Relaxed structures: NiTi2O5

In NiTi2O5, one O atom in 30 (next to 1 Ni and 3 Ti) was replaced by N or P. All runs used one cell of 48 atoms, in which the atoms and the lattice relaxed.

N substituting for O (next to 1 Ni and 3 Ti) in NiTi2O5 (Cmcm), 1 in 30, spin-polarized, relaxed in r2SCAN:
48
Lattice="5.6878 4.7767 0.0143 -5.6878 4.7767 0.0143 0 0.0297 9.8853" pbc="T T T"
O 0.01 2.981 0.653
Ti -1.904 3.469 0.687
Ti 1.896 3.467 0.655
O -1.906 7.758 0.667
Ti 0.008 8.246 0.701
N 1.896 7.717 0.797
O -0.031 0.444 1.135
O -1.865 5.22 1.15
O 1.896 5.199 1.153
Ni 1.896 6.678 2.385
Ni -0.003 1.864 2.475
O -1.923 2.541 2.5
O 1.896 2.613 2.494
Ni -1.893 6.641 2.489
O 0.027 7.317 2.515
O 0.008 0.469 3.823
O -1.904 5.246 3.837
O 1.896 5.311 3.787
Ti 1.896 3.541 4.234
O -0.004 3.059 4.296
Ti -1.9 3.51 4.299
O -1.891 7.835 4.31
Ti 0.004 8.287 4.313
O 1.896 7.846 4.366
O 1.896 1.803 5.547
Ti 0.008 1.331 5.624
O -1.889 1.79 5.575
Ti -1.904 6.108 5.638
Ti 1.896 6.125 5.623
O -0.007 6.567 5.589
O 1.896 4.368 6.04
O -1.889 4.358 6.09
O -0.007 9.135 6.104
O 0.012 2.193 7.414
Ni -1.891 2.937 7.429
Ni 1.896 2.961 7.404
O -1.908 6.969 7.428
O 1.896 6.971 7.428
Ni -0.005 7.714 7.443
O -1.956 4.335 8.793
O 1.896 4.345 8.78
O 0.06 9.112 8.807
Ti 0.005 1.315 9.235
O -1.883 1.765 9.23
Ti -1.901 6.091 9.249
Ti 1.896 6.122 9.238
O -0.013 6.541 9.244
O 1.896 1.779 9.26

N substituting for O (next to 1 Ni and 3 Ti) in NiTi2O5 (Cmcm), 1 in 30, spin-polarized, relaxed in PBEsol:
48
Lattice="5.6859 4.7425 0.0112 -5.6859 4.7425 0.0112 0 0.0233 9.8147" pbc="T T T"
Ti 1.895 3.441 0.638
O 0.013 2.959 0.66
Ti -1.912 3.432 0.679
O -1.908 7.701 0.671
Ti 0.016 8.174 0.69
N 1.895 7.661 0.793
O -0.022 0.447 1.135
O -1.874 5.189 1.146
O 1.895 5.166 1.149
Ni 1.895 6.627 2.375
Ni 0.001 1.855 2.457
O -1.91 2.497 2.479
O 1.895 2.567 2.477
Ni -1.896 6.597 2.469
O 0.015 7.239 2.49
O 0.004 0.47 3.785
O -1.899 5.213 3.796
O 1.895 5.27 3.757
Ti 1.895 3.504 4.208
O -0.004 3.03 4.255
Ti -1.899 3.478 4.263
O -1.891 7.773 4.266
O 1.895 7.788 4.312
Ti 0.004 8.221 4.275
O -1.891 1.773 5.544
O 1.895 1.784 5.514
Ti 0.007 1.326 5.585
Ti -1.902 6.069 5.596
Ti 1.895 6.081 5.581
O -0.004 6.515 5.555
O -1.888 4.317 6.05
O 1.895 4.323 6.009
O -0.007 9.06 6.061
O 0.01 2.197 7.359
Ni -1.889 2.911 7.371
Ni 1.895 2.931 7.352
O -1.905 6.939 7.37
O 1.895 6.94 7.374
Ni -0.006 7.653 7.382
O -1.945 4.292 8.717
O 1.895 4.307 8.705
O 0.05 9.035 8.728
Ti 0.005 1.304 9.173
O -1.881 1.75 9.154
O 1.895 1.761 9.166
Ti -1.9 6.047 9.184
Ti 1.895 6.09 9.171
O -0.014 6.492 9.165

P substituting for O (next to 1 Ni and 3 Ti) in NiTi2O5 (Cmcm), 1 in 30, spin-polarized, relaxed in r2SCAN:
48
Lattice="5.8099 4.7918 -0.0367 -5.8099 4.7918 -0.0367 0 -0.0755 9.8906" pbc="T T T"
Ti -0.31 8.392 0.548
O 0.143 2.955 0.595
Ti -1.627 3.6 0.585
Ti 1.937 3.585 0.635
O -2.079 7.747 0.558
P -3.873 3.336 0.996
O -1.602 5.323 1.046
O -0.334 0.531 1.082
O 1.937 5.312 1.123
O -0.088 7.371 2.432
Ni 0.008 1.812 2.504
O -1.849 2.579 2.468
O 1.937 2.574 2.484
Ni -1.945 6.604 2.467
Ni 1.937 6.621 2.51
O 0.01 0.369 3.812
O 1.937 5.144 3.804
O -1.947 5.161 3.776
Ti -1.932 3.401 4.235
O 1.937 7.742 4.238
Ti -0.005 8.193 4.198
O 0.005 2.961 4.335
Ti 1.937 3.376 4.252
O -1.941 7.753 4.299
O -1.941 1.692 5.549
O 0.005 6.484 5.513
Ti -0.003 1.235 5.597
O 1.937 1.694 5.555
Ti -1.934 6.027 5.56
Ti 1.937 6.003 5.562
O -1.938 4.291 6.038
O 0.001 9.083 6.002
O 1.937 4.292 6.078
O -1.941 6.921 7.349
Ni -0.001 7.644 7.328
O 0.004 2.13 7.386
Ni 1.937 2.848 7.397
Ni -1.936 2.852 7.364
O 1.937 6.939 7.356
O -1.914 4.271 8.728
O -0.023 9.063 8.691
O 1.937 4.265 8.777
O -1.917 1.717 9.15
Ti -1.944 6.051 9.122
Ti 1.937 6.109 9.117
O -0.02 6.509 9.113
Ti 0.007 1.259 9.159
O 1.937 1.587 9.173

P substituting for O (next to 1 Ni and 3 Ti) in NiTi2O5 (Cmcm), 1 in 30, spin-polarized, relaxed in PBEsol:
48
Lattice="5.8052 4.7519 -0.056 -5.8052 4.7519 -0.056 0 -0.1152 9.8185" pbc="T T T"
Ti -1.649 3.543 0.532
O -2.076 7.707 0.545
Ti -0.286 8.295 0.476
O 0.141 2.955 0.601
Ti 1.935 3.566 0.611
O -1.632 5.286 0.999
O -0.303 0.534 1.055
P -3.87 3.323 1.103
O 1.935 5.301 1.112
O -1.813 2.536 2.41
O 1.935 2.502 2.442
Ni -1.959 6.538 2.417
O -0.122 7.288 2.354
Ni 0.024 1.786 2.473
Ni 1.935 6.528 2.514
O -1.96 5.1 3.707
O 0.025 0.348 3.763
O 1.935 5.054 3.759
Ti -0.005 8.091 4.116
Ti -1.93 3.34 4.172
Ti 1.935 3.296 4.215
O 1.935 7.645 4.165
O -1.94 7.661 4.237
O 0.005 2.909 4.293
O 0.008 6.393 5.441
O -1.943 1.641 5.497
O 1.935 1.645 5.527
Ti 1.935 5.92 5.511
Ti -1.927 5.956 5.497
Ti -0.008 1.204 5.553
O -0.009 8.97 5.915
O -1.927 4.218 5.971
O 1.935 4.215 6.038
Ni 0.003 7.547 7.225
O -0.004 2.104 7.326
Ni -1.938 2.795 7.28
Ni 1.935 2.797 7.339
O -1.931 6.856 7.27
O 1.935 6.867 7.282
O -1.952 4.2 8.615
O 0.017 8.952 8.559
O 1.935 4.215 8.692
Ti -1.956 5.971 9.039
O -0.016 6.443 9.029
Ti 0.021 1.219 9.095
O 1.935 1.574 9.099
O -1.919 1.691 9.085
Ti 1.935 6.053 9.057
